Crystal record: CaSc2FeS6 (R-3)

This crystal was modelled from SrSc2FeO6 (R-3; itself made from CaLa2FeO6 by substitution) by replacing Sr by Ca, then replacing O by S. Under r2SCAN, the cell relaxed in another spin state than its last run found. The relaxed state has a net moment of 2.0 μB per cell, against 3.0, and lies 0.038 eV per cell higher. The last r2SCAN run on this cell left a force of 0.47 eV/Å and a stress of 1.7 GPa, so it isn't at rest in the electronic state that this run found.

Structure relaxed by r2SCAN in the program VASP. Also run on that structure: the hybrid sX-LDA (VASP). Relaxed separately: PBEsol (VASP).

Computing times, on virtual CPUs of a shared Intel Xeon server
Method | k-points | One run
r2SCAN (VASP) | 6×6×6 | not given
r2SCAN (GPAW) | 6×6×6 | 19 min on 8 CPUs
PBEsol (VASP) | 6×6×6 | not given
mTASK (VASP) | 6×6×6 | not given
SCAN (VASP) | 6×6×6 | not given
HSE06 (VASP) | 4×4×4 | not given
sX-LDA (VASP) | 4×4×4 | not given
One run is the wall time to compute the 10-atom cell from scratch, at fixed geometry with those k-points, plus any analysis of its bands, orbitals and charges, which differs between methods.

r2SCAN tends to overstate a metal's moments. The formation energy's elemental references include the S8 molecule. sX-LDA is the LDA with full exact exchange under Thomas-Fermi (exponential) screening. This is VASP's form of it, with one range for all crystals, so its errors needn't be those of other published forms. The density of states is a broadened average over interpolated bands, and can be 20% or more from the value at the Fermi level itself. The spins were started parallel, and another order may lie lower.

The crystal is trigonal (R-3). Its primitive cell in POSCAR format:
CaSc2FeS6
1.0
3.2864 1.8974 5.5771
-3.2864 1.8974 5.5771
0 -3.7948 5.5771
S Sc Fe Ca
6 2 1 1
Direct
0.7943 0.3735 0.072
0.072 0.7943 0.3735
0.3735 0.072 0.7943
0.2057 0.6265 0.928
0.6265 0.928 0.2057
0.928 0.2057 0.6265
0.8151 0.8151 0.8151
0.1849 0.1849 0.1849
0 0 0
0.5 0.5 0.5

Method | Formation energy (eV/atom) | Spin moment per atom (μB) | Volume per atom (Å³) | Density of states at E_F (states/eV per atom)
r2SCAN | −1.503 | 0.30 | 20.87 | 0.61
sX-LDA | n/a | 0.60 | n/a | n/a
PBEsol | −1.363 | 0.19 | 19.83 | 0.53

It has no band gap in r2SCAN, and the states at the Fermi level are mainly Fe d and S p. In GPAW, r2SCAN converged to another spin state. PBEsol+DMFT in the program w2dynamics has no result, as it moved more charge than its fixed density allows.